Crystal record: TlCu2Br3 (Cmcm)

This crystal was modelled from CsCu2I3 (Cmcm) by replacing I by Br, then replacing Cs by Tl.

Method
We optimised the atoms and lattice with plane-wave r2SCAN in VASP, keeping the symmetry. We then ran the hybrid HSEsol (VASP) on the result. For comparison we relaxed it with PBEsol (VASP).

Computing times, on virtual CPUs of a shared server
Method | k-points | One run
r2SCAN (VASP) | 4×4×5 | not given
r2SCAN (GPAW) | 4×4×5 | 11 min on 8 CPUs
PBEsol (VASP) | 4×4×5 | not given
r2SCAN (GPAW, second run) | 4×4×5 | 9.2 min on 8 CPUs
HSEsol (VASP) | 2×2×3 | not given
One run is the wall time to compute the 12-atom cell from scratch, at fixed geometry with those k-points, plus any analysis of its bands, orbitals and charges, which differs between methods.

Spin-orbit coupling is left out of the properties listed below, though the crystal holds Tl. The formation energy's elemental references include the Br2 molecule.

Structure
The crystal is orthorhombic (Cmcm). Its primitive cell in fractional coordinates:
a, b, c = 8.089, 8.089, 5.145 Å; α, β, γ = 90°, 90°, 104.29°
Cu 0.1755 0.1755 0.5
Cu 0.8245 0.8245 0
Cu 0.8245 0.8245 0.5
Cu 0.1755 0.1755 0
Br 0.1093 0.8907 0.25
Br 0.8907 0.1093 0.75
Br 0.838 0.5755 0.75
Br 0.162 0.4245 0.25
Br 0.5755 0.838 0.25
Br 0.4245 0.162 0.75
Tl 0.7078 0.2922 0.25
Tl 0.2922 0.7078 0.75

Properties
Property | r2SCAN | HSEsol | PBEsol
Band gap (eV) | 2.11 | 3.10 | 1.79
Formation energy (eV/atom) | −0.662 | n/a | −0.540
Volume per atom (Å³) | 27.18 | n/a | 25.87
Harmonic-mean electron mass (m_e) | 0.550 | n/a | n/a

In r2SCAN the gap is indirect; the valence edge is mainly Cu d and Br p. The machine-learned potential MACE-MPA-0 disagrees on the volume per atom, giving 29.19 Å³.

Stability
At 0 K, local-orbital AM05 in the program SIESTA finds no imaginary vibration at the zone centre, though the machine-learned potential MACE-MPA-0 finds it unstable, with imaginary vibration at the zone centre (down to 43i cm⁻¹).